Relaxed structures: Pt3S2Se4

A uniaxial stress strained Pt3S2Se4 along [11-20]. Positive strain is tensile. Indices refer to the conventional cell of the ordered crystal (P-3m1). The atoms and the rest of the lattice relaxed, so that the only stress is the imposed one.

Pt3S2Se4 (P-3m1), -1.5% uniaxial strain along [11-20], relaxed in PBE+D3(BJ) (VASP):
{"group": "C2/m", "cell": {"a": 6.447, "b": 3.65, "c": 14.452, "beta": 90.63}, "sites": [["Pt", "2c", 0, 0, 0.5], ["Pt", "4i", 0.0009, 0, 0.1549], ["S", "4i", 0.1671, 0.5, 0.0735], ["Se", "4i", 0.1657, 0.5, 0.7549], ["Se", "4i", 0.1666, 0.5, 0.4081]]}

Pt3S2Se4 (P-3m1), -0.75% uniaxial strain along [11-20], relaxed in PBE+D3(BJ) (VASP):
{"group": "C2/m", "cell": {"a": 6.432, "b": 3.677, "c": 14.393, "beta": 90.3}, "sites": [["Pt", "2c", 0, 0, 0.5], ["Pt", "4i", 0.0004, 0, 0.1551], ["S", "4i", 0.1668, 0.5, 0.0737], ["Se", "4i", 0.1663, 0.5, 0.7547], ["Se", "4i", 0.1666, 0.5, 0.4081]]}

Pt3S2Se4 (P-3m1), +0.75% uniaxial strain along [11-20], relaxed in PBE+D3(BJ) (VASP):
{"group": "C2/m", "cell": {"a": 6.403, "b": 3.733, "c": 14.281, "beta": 90.3}, "sites": [["Pt", "2c", 0, 0, 0.5], ["Pt", "4i", 0.0004, 0, 0.1554], ["S", "4i", 0.1665, 0.5, 0.9259], ["Se", "4i", 0.1667, 0.5, 0.5919], ["Se", "4i", 0.1671, 0.5, 0.2455]]}

Pt3S2Se4 (P-3m1), +1.5% uniaxial strain along [11-20], relaxed in PBE+D3(BJ) (VASP):
{"group": "C2/m", "cell": {"a": 6.389, "b": 3.761, "c": 14.232, "beta": 90.59}, "sites": [["Pt", "2c", 0, 0, 0.5], ["Pt", "4i", 0.0008, 0, 0.1556], ["S", "4i", 0.1664, 0.5, 0.9258], ["Se", "4i", 0.1668, 0.5, 0.5918], ["Se", "4i", 0.1675, 0.5, 0.2455]]}

Pt3S2Se4 (P-3m1), +1.5% uniaxial strain along [11-20], other dimensions held, relaxed in PBE+D3(BJ) (VASP):
{"group": "C2/m", "cell": {"a": 6.418, "b": 3.761, "c": 14.338, "beta": 90.0}, "sites": [["Pt", "2c", 0, 0, 0.5], ["Pt", "4i", 0.0007, 0, 0.8444], ["S", "4i", 0.1653, 0.5, 0.075], ["Se", "4i", 0.1654, 0.5, 0.409], ["Se", "4i", 0.1661, 0.5, 0.7552]]}
